Relaxed structures: SnS2

In SnS2, every Sn atom was replaced by Ti, Zr or Hf. Each began in the structure of SnS2, and the atoms and the lattice relaxed within its symmetry.

TiS2 (P63mc), held on the lattice of SnS2, relaxed in PBE+D3(BJ) (VASP):
{"group": "P6_3mc", "cell": {"a": 3.666, "c": 11.635}, "sites": [["S", "2a", 0, 0, 0.0127], ["S", "2b", "1/3", "2/3", 0.2373], ["Ti", "2b", "1/3", "2/3", 0.6251]]}
